Relaxed structures: Hf3Nb2C5

The amount of Sc in Hf3Nb2C5 was varied, by putting it in place of one Hf atom (site 1 of 2) in cells of 30 and 20 atoms. In each cell the atoms and the lattice relaxed.

Hf3Nb2C5 (R-3m), relaxed in r2SCAN:
{"group": "R-3m", "cell": {"a": 3.231, "c": 39.64}, "sites": [["C", "3b", 0, 0, 0.5], ["C", "6c", 0, 0, 0.0985], ["C", "6c", 0, 0, 0.2993], ["Hf", "3a", 0, 0, 0], ["Hf", "6c", 0, 0, 0.2005], ["Nb", "6c", 0, 0, 0.3997]]}

Hf3Nb2C5 (R-3m), relaxed in PBEsol:
{"group": "R-3m", "cell": {"a": 3.208, "c": 39.364}, "sites": [["C", "3b", 0, 0, 0.5], ["C", "6c", 0, 0, 0.0985], ["C", "6c", 0, 0, 0.2992], ["Hf", "3a", 0, 0, 0], ["Hf", "6c", 0, 0, 0.2006], ["Nb", "6c", 0, 0, 0.3996]]}

Sc substituting for Hf (site 1 of 2) in Hf3Nb2C5 (R-3m), 11.1% Sc, relaxed in r2SCAN:
30
Lattice="-4.8447 -2.7971 -0.0008 4.8448 -2.7972 0.0004 1.6166 0.9334 13.2176" pbc="T T T"
Hf -1.614 -2.797 0
Hf 1.615 -2.798 0
Hf 4.844 -2.797 0
C -3.229 -1.866 1.35
C 0 -1.865 1.351
C 3.229 -1.864 1.351
Nb 0.002 -3.73 2.633
Nb 3.231 -3.728 2.633
Nb 1.615 -0.933 2.633
C -1.614 -2.797 3.905
C 1.616 -2.797 3.901
C 0.001 0 3.901
Hf -3.224 -1.867 5.279
Hf -0.005 -1.868 5.279
Hf 3.231 -1.858 5.28
C 0.016 -3.738 6.596
C 3.231 -3.711 6.597
C 1.6 -0.941 6.597
Sc -1.614 -2.796 7.948
Hf 1.616 -2.797 7.942
Hf 0.001 0.001 7.942
C 1.607 -4.656 9.325
C 0.01 -1.859 9.325
C 3.231 -1.875 9.326
Nb -0.007 -3.725 10.579
Nb -1.614 -0.941 10.579
Nb 1.623 -0.928 10.58
C -1.613 -2.796 11.867
C 1.616 -2.796 11.867
C 0.002 0.001 11.867

Sc substituting for Hf (site 1 of 2) in Hf3Nb2C5 (R-3m), 11.1% Sc, relaxed in PBEsol:
30
Lattice="-4.8106 -2.7774 -0.0007 4.8106 -2.7774 0.0004 1.605 0.9266 13.1176" pbc="T T T"
Hf -1.603 -2.777 -0.001
Hf 1.603 -2.778 0
Hf 4.81 -2.777 0
C -3.206 -1.853 1.343
C 0 -1.852 1.343
C 3.207 -1.85 1.344
Nb 0.002 -3.703 2.612
Nb 3.208 -3.702 2.613
Nb 1.603 -0.926 2.613
C -1.603 -2.777 3.874
C 1.604 -2.777 3.871
C 0.001 0 3.871
Hf -3.201 -1.854 5.236
Hf -0.004 -1.854 5.236
Hf 3.208 -1.846 5.237
C 0.013 -3.71 6.549
C 3.208 -3.689 6.55
C 1.592 -0.932 6.55
Sc -1.603 -2.777 7.89
Hf 1.604 -2.777 7.885
Hf 0.001 0.001 7.885
C 1.599 -4.625 9.254
C 3.208 -1.858 9.254
C 0.006 -1.848 9.253
Nb -0.006 -3.699 10.5
Nb -1.603 -0.934 10.5
Nb 1.611 -0.921 10.5
C -1.602 -2.777 11.774
C 1.605 -2.777 11.773
C 0.001 0.001 11.773

Sc substituting for Hf (site 1 of 2) in Hf3Nb2C5 (R-3m), 16.7% Sc, relaxed in r2SCAN (doubtful):
20
Lattice="3.2301 0 0 -1.6151 -2.7974 0 -1.6151 0.9325 -26.4551" pbc="T T T"
Hf 1.615 0.932 -26.447
C -1.615 -0.932 -25.102
Nb 0 0 -23.817
C 0 -1.865 -22.539
Hf -1.615 -0.932 -21.186
C 0 0 -19.838
Hf 0 -1.865 -18.497
C -1.615 -0.932 -17.139
Nb 0 0 -15.856
C 0 -1.865 -14.581
Hf -1.615 -0.932 -13.236
C 0 0 -11.878
Nb 0 -1.865 -10.591
C 1.615 -0.932 -9.342
Hf 0 0 -7.923
C 0 -1.865 -6.663
Sc 1.615 -0.932 -5.293
C 0 0 -3.848
Nb 0 -1.865 -2.661
C 1.615 -0.932 -1.342

Sc substituting for Hf (site 1 of 2) in Hf3Nb2C5 (R-3m), 16.7% Sc, relaxed in PBEsol:
20
Lattice="3.2067 0 0 -1.6033 -2.7771 0 -1.6033 0.9257 -26.2538" pbc="T T T"
C -1.603 -0.926 -24.913
Nb 0 0 -23.641
C 0 -1.851 -22.374
Hf -1.603 -0.926 -21.029
C 0 0 -19.688
Hf 0 -1.851 -18.354
C -1.603 -0.926 -17.005
Nb 0 0 -15.732
C 0 -1.851 -14.468
Hf -1.603 -0.926 -13.129
C 0 0 -11.779
Nb 0 -1.851 -10.506
C 1.603 -0.926 -9.262
Hf 0 0 -7.867
C 0 -1.851 -6.601
Sc 1.603 -0.926 -5.248
C 0 0 -3.833
Nb 0 -1.851 -2.643
C 1.603 -0.926 -1.342
Hf 0 0 0
